Relaxed structures: GeS

In GeS, every Ge atom was replaced by Sn or Pb. Each began in the structure of GeS, and the atoms and the lattice relaxed within its symmetry.

SnS (Fm-3m), held on the lattice of GeS, relaxed in LDA (ABINIT):
{"group": "Fm-3m", "cell": {"a": 5.294}, "sites": [["S", "4b", 0, 0, 0.5], ["Sn", "4a", 0, 0, 0]]}
